Relaxed structures: WS2

One point defect at a time was put into a sheet of strained WS2: S vacancy; W vacancy. The perfect cell has 36 atoms. Its lattice was held, and the atoms relaxed.

A sheet of WS2, under +1.2% of biaxial strain in its plane, relaxed in PBEsol (GPAW):
36
Lattice="0 11.0245 0 -9.5475 -5.5123 0 0 0 16.1498" pbc="T T F"
S -6.365 -3.675 6.519
S -7.956 -0.919 6.519
S -4.774 -0.919 6.519
S -1.591 -0.919 6.519
S -6.365 1.837 6.519
S -3.183 1.837 6.519
S 0 1.837 6.519
S -7.956 4.594 6.519
S -4.774 4.594 6.519
S -1.591 4.594 6.519
S -3.183 7.35 6.519
S 0 7.35 6.519
W -7.956 -4.594 8.075
W -6.365 -1.837 8.075
W -3.183 -1.837 8.075
W -7.956 0.919 8.075
W -4.774 0.919 8.075
W -1.591 0.919 8.075
W -6.365 3.675 8.075
W -3.183 3.675 8.075
W 0 3.675 8.075
W -4.774 6.431 8.075
W -1.591 6.431 8.075
W 0 9.187 8.075
S -6.365 -3.675 9.63
S -7.956 -0.919 9.63
S -4.774 -0.919 9.63
S -1.591 -0.919 9.63
S -6.365 1.837 9.63
S -3.183 1.837 9.63
S 0 1.837 9.63
S -7.956 4.594 9.63
S -4.774 4.594 9.63
S -1.591 4.594 9.63
S -3.183 7.35 9.63
S 0 7.35 9.63

A neutral S vacancy in a sheet of WS2, under +1.2% of biaxial strain in its plane, 36-atom cell, relaxed in PBEsol (GPAW):
35
Lattice="0 11.0245 0 -9.5475 -5.5123 0 0 0 16.1498" pbc="T T F"
S -6.441 -3.677 6.531
S -7.996 -0.983 6.531
S -4.793 -0.93 6.511
S -1.556 -0.852 6.531
S -6.365 1.837 6.498
S -3.107 1.835 6.531
S -1.551 4.529 6.531
S -4.755 4.583 6.511
S -7.992 4.661 6.531
S -3.183 7.35 6.498
S 0 7.372 6.511
W -8.014 -4.56 8.119
W -6.392 -1.853 8.08
W -3.179 -1.83 8.054
W -7.961 0.912 8.054
W -4.766 0.918 8.054
W -1.533 0.952 8.119
W 0 3.608 8.119
W -6.368 3.682 8.054
W -3.156 3.659 8.08
W -4.782 6.43 8.054
W -1.587 6.424 8.054
W 0 9.218 8.08
S -7.979 -0.917 9.636
S -4.775 -0.919 9.607
S -1.604 -0.899 9.636
S -6.365 1.837 9.602
S -3.172 1.817 9.636
S -7.943 4.613 9.636
S -4.773 4.593 9.607
S -1.568 4.595 9.636
S -6.375 7.329 9.636
S -3.183 7.35 9.602
S 0 7.351 9.607
S 0 1.837 9.708

A neutral W vacancy in a sheet of WS2, under +1.2% of biaxial strain in its plane, 36-atom cell, relaxed in PBEsol (GPAW):
35
Lattice="0 11.0245 0 -9.5475 -5.5123 0 0 0 16.1498" pbc="T T F"
S -6.294 -3.634 6.512
S -7.956 -0.983 6.536
S -4.732 -0.904 6.519
S -1.536 -0.887 6.536
S -9.54 1.794 6.519
S -6.373 1.794 6.519
S -3.216 1.866 6.519
S -0.071 1.879 6.512
S -7.956 4.511 6.512
S -4.829 4.626 6.536
S -1.633 4.608 6.519
S -3.149 7.378 6.519
W -6.307 -1.865 8.075
W -3.139 -1.812 8.075
W -7.956 0.869 8.075
W -4.774 0.919 8.075
W -1.597 0.982 8.075
W -9.495 3.639 8.075
W -6.417 3.639 8.075
W -0.058 3.648 8.075
W -3.226 3.7 8.075
W -1.591 6.431 8.075
W -4.769 6.495 8.075
S -6.294 -3.634 9.638
S -7.956 -0.983 9.614
S -4.732 -0.904 9.631
S -1.536 -0.887 9.614
S -9.54 1.794 9.631
S -6.373 1.794 9.631
S -3.216 1.866 9.631
S -0.071 1.879 9.638
S -7.956 4.511 9.638
S -4.829 4.626 9.614
S -1.633 4.608 9.631
S -3.149 7.378 9.631
